TbY3Se4 (Pm-3m)

TbY3Se4 was built from TbSe (Fm-3m) by replacing 75% of the Tb by Y in an ordered pattern.

How was it computed?
We optimised the atoms and lattice with plane-wave PBEsol in VASP, keeping the symmetry. We then ran the hybrid HSE06 (VASP) on the result. For comparison we relaxed it with the machine-learned potential MACE-MPA-0.

Computing times, on virtual CPUs of a shared Intel Xeon server
Method | k-points | One run
PBEsol (VASP) | 7×7×7 | 2.1 min on 16 CPUs
HSE06 (VASP) | 4×4×4 | 38 min on 16 CPUs
MACE-MPA-0 | n/a | under 1 s on 1 CPU
One run is the wall time to compute the 8-atom cell from scratch, at fixed geometry with those k-points, plus any analysis of its bands, orbitals and charges, which differs between methods.

PBEsol: Without U the 4f levels lie too near the Fermi level. HSE06: An open 4f shell can settle in one of several states. The density of states is a broadened average over interpolated bands, and can be 20% or more from the value at the Fermi level itself. The spins were started parallel, and another order may lie lower.

Where are the atoms?
The crystal is cubic (Pm-3m). Its primitive cell in POSCAR format:
TbY3Se4
1.0
0 0 5.6961
5.6961 0 0
0 5.6961 0
Se Y Tb
4 3 1
Direct
0 0 0
0 0.5 0.5
0.5 0 0.5
0.5 0.5 0
0.5 0.5 0.5
0.5 0 0
0 0 0.5
0 0.5 0

What is known of its stability?
At 0 K, MACE-MPA-0 finds no imaginary vibration in a supercell of 64 atoms. Its PBEsol energy of mixing from TbSe and YSe in the Fm-3m structure is −8 meV/atom.

What does the calculation predict?
Formation energy (eV/atom): PBEsol gives −1.886, MACE-MPA-0 gives −1.777
Spin moment per atom (μB): PBEsol gives 0.68, HSE06 gives 0.76
Volume per atom (Å³): PBEsol gives 23.10, MACE-MPA-0 gives 24.12
Bulk modulus (GPa): MACE-MPA-0 gives 79
Density of states within 0.4 eV of E_F (states/eV per atom): PBEsol gives 1.17

It has no band gap in PBEsol, and the states at the Fermi level are mainly Tb f. Local-orbital LDA in the program PySCF disagrees on the spin moment per atom, giving 0.01 μB.